Relaxed structures: MoSSe

In MoSSe, one Mo atom in 12 (site 1 of 4) was replaced by In or Sb. All runs used one cell of 36 atoms, in which the atoms and the lattice relaxed.

In substituting for Mo (site 1 of 4) in MoSSe (P3m1), 1 in 12, relaxed in PBE+D3(BJ) (GPAW):
{"group": "P31m", "cell": {"a": 5.608, "c": 24.833}, "sites": [["In", "1a", 0, 0, 0.3788], ["Mo", "1a", 0, 0, 0.8691], ["Mo", "2b", "1/3", "2/3", 0.3783], ["Mo", "2b", "1/3", "2/3", 0.8691], ["Mo", "3c", 0, 0.6668, 0.1174], ["Mo", "3c", 0, 0.6668, 0.6302], ["S", "1a", 0, 0, 0.0561], ["S", "1a", 0, 0, 0.568], ["S", "1a", 0, 0, 0.6921], ["S", "2b", "1/3", "2/3", 0.0561], ["S", "2b", "1/3", "2/3", 0.5685], ["S", "2b", "1/3", "2/3", 0.6921], ["S", "3c", 0, 0.6667, 0.8079], ["Se", "1a", 0, 0, 0.1862], ["Se", "2b", "1/3", "2/3", 0.1858], ["Se", "3c", 0, 0.6335, 0.4504], ["Se", "3c", 0, 0.6353, 0.3064], ["Se", "3c", 0, 0.6667, 0.9376]]}

Sb substituting for Mo (site 1 of 4) in MoSSe (P3m1), 1 in 12, spin-polarized, relaxed in PBE+D3(BJ) (GPAW):
{"group": "P31m", "cell": {"a": 5.612, "c": 24.81}, "sites": [["Mo", "1a", 0, 0, 0.8692], ["Mo", "2b", "1/3", "2/3", 0.3783], ["Mo", "2b", "1/3", "2/3", 0.8692], ["Mo", "3c", 0, 0.6669, 0.1179], ["Mo", "3c", 0, 0.6669, 0.6296], ["S", "1a", 0, 0, 0.0565], ["S", "1a", 0, 0, 0.5676], ["S", "1a", 0, 0, 0.6916], ["S", "2b", "1/3", "2/3", 0.0566], ["S", "2b", "1/3", "2/3", 0.5678], ["S", "2b", "1/3", "2/3", 0.6916], ["S", "3c", 0, 0.6667, 0.8079], ["Sb", "1a", 0, 0, 0.379], ["Se", "1a", 0, 0, 0.1867], ["Se", "2b", "1/3", "2/3", 0.1863], ["Se", "3c", 0, 0.6364, 0.4502], ["Se", "3c", 0, 0.6381, 0.3066], ["Se", "3c", 0, 0.6667, 0.9377]]}
